Ta2NbMo9 (Immm)

This crystal was built from NbMo3 (Fm-3m) by replacing 66.7% of the Nb by Ta in an ordered pattern.

The geometry is from r2SCAN (500 eV cutoff) under symmetry constraints. Values from the hybrid HSE06 and PBEsol follow a separate relaxation.

Computing times, on virtual CPUs of a shared AMD EPYC server
Method | k-points | One run
r2SCAN | 8×8×8 | 2.9 min on 1 CPU
PBEsol | 8×8×8 | 80 s on 1 CPU
r2SCAN+SOC | 8×8×8 | 77 s on 6 CPUs
HSE06 | 8×8×8 | 59 s on 16 CPUs
One run is the wall time to compute the 12-atom cell from scratch, at fixed geometry with those k-points, plus any analysis of its bands, orbitals and charges, which differs between methods.

HSE06 tends to make a metal's bands too wide and its moments too large, so a GGA is often nearer to measurement. The density of states is a broadened average over interpolated bands, and can be 20% or more from the value at the Fermi level itself.

data_Ta2NbMo9
_symmetry_space_group_name_H-M 'Immm'
_symmetry_Int_Tables_number 71
_cell_length_a 4.5
_cell_length_b 6.368
_cell_length_c 13.496
_cell_angle_alpha 90
_cell_angle_beta 90
_cell_angle_gamma 90
loop_
_atom_site_label
_atom_site_fract_x
_atom_site_fract_y
_atom_site_fract_z
Ta1 0 0 0.1664
Nb1 0 0 0.5
Mo1 0 0.5 0.1675
Mo2 0.5 0 0
Mo3 0 0.2497 0.3336
Mo4 0 0.2507 0

Formation energy (eV/atom): r2SCAN gives −0.111, HSE06 gives −0.115, PBEsol gives −0.109
Volume per atom (Å³): r2SCAN gives 16.12, HSE06 gives 15.92, PBEsol gives 15.79
Bulk modulus (GPa): r2SCAN gives 254, PBEsol gives 262
Density of states within 0.4 eV of E_F (states/eV per atom): r2SCAN gives 0.49, HSE06 gives 0.41, PBEsol gives 0.51
Shear modulus (GPa): r2SCAN gives 110, PBEsol gives 115
Debye temperature from elasticity (K): r2SCAN gives 411, PBEsol gives 419

It has no band gap in r2SCAN, and the states at the Fermi level are mainly Mo d. It has none in HSE06 either.

At 0 K, PBEsol finds no imaginary vibration at the zone centre.